Computed properties of Cd2Zn4STeSe4 (Cm)

This crystal was modelled from Cd2Zn4STe5 (Cm; itself made from ZnTe by substitution) by replacing 80% of the Te by Se in an ordered pattern.

We optimised the atoms and lattice with plane-wave HSE06 in VASP, keeping the symmetry. We then ran G0W0@r2SCAN (VASP) on the result.

Computing times, on virtual CPUs of a shared Intel Xeon server
Method | k-points | One run
HSE06 (VASP) | 3×2×3 | 7 min on 12 CPUs
r2SCAN (VASP) | 6×4×6 | 4.2 min on 12 CPUs
revPBE0 (VASP) | 3×2×3 | 3.7 min on 16 CPUs
G0W0@r2SCAN (VASP) | 2×2×2 | 12 min on 16 CPUs
evGW0@r2SCAN (VASP) | 2×2×2 | 33 min on 16 CPUs
One run is the wall time to compute the 12-atom cell from scratch, at fixed geometry with those k-points, plus any analysis of its bands, orbitals and charges, which differs between methods. Semilocal runs correct the energies, forces and stresses of HSE06 (VASP) for a coarse k-mesh, and a single run's time leaves them out.

The G0W0@r2SCAN gap is rough, as its basis and k-mesh aren't fully converged. Spin-orbit coupling is left out of the properties listed below, though the crystal holds Te. The formation energy's elemental references include the S8 molecule. The HSE06 k-mesh is coarse, which can put its gap about 0.1 eV off.

Method | Band gap (eV) | Formation energy (eV/atom) | Volume per atom (Å³)
HSE06 | 1.61 | −0.769 | 25.42
G0W0@r2SCAN | 1.79 | n/a | n/a

In HSE06 the gap is direct; the valence edge is mainly Te p and Se p; the conduction edge is mainly Zn s and Se s. The self-consistent evGW0@r2SCAN in the program VASP gives a band gap of 1.92 eV. Local-orbital PBEsol in the program GPAW disagrees on the band gap, giving 0.54 eV. PBEsol in the program VASP disagrees on the band gap, giving 0.58 eV.

At 0 K, the machine-learned potential PET-OMat-S finds no imaginary vibration in a supercell of 24 atoms. Its HSE06 energy of mixing from Cd2Zn4STe5 and Cd2Zn4SSe5 in the Cm structure is +11 meV/atom.

The crystal is monoclinic (Cm). Its primitive cell in POSCAR format:
Cd2Zn4STeSe4
1.0
0 4.1559 0
-2.3975 0 6.7841
10.814 -2.078 0.0089
S Zn Cd Se Te
1 4 2 4 1
Direct
0.3688 0.3717 0.7375
0.2533 0.2672 0.5065
0.586 0.2539 0.1719
0.7499 0.7339 0.4999
0.0811 0.7466 0.1621
0.9136 0.2551 0.8272
0.4176 0.7444 0.8353
0.709 0.3721 0.4179
0.0453 0.3771 0.0905
0.8698 0.8685 0.7395
0.5466 0.8814 0.0932
0.2091 0.878 0.4182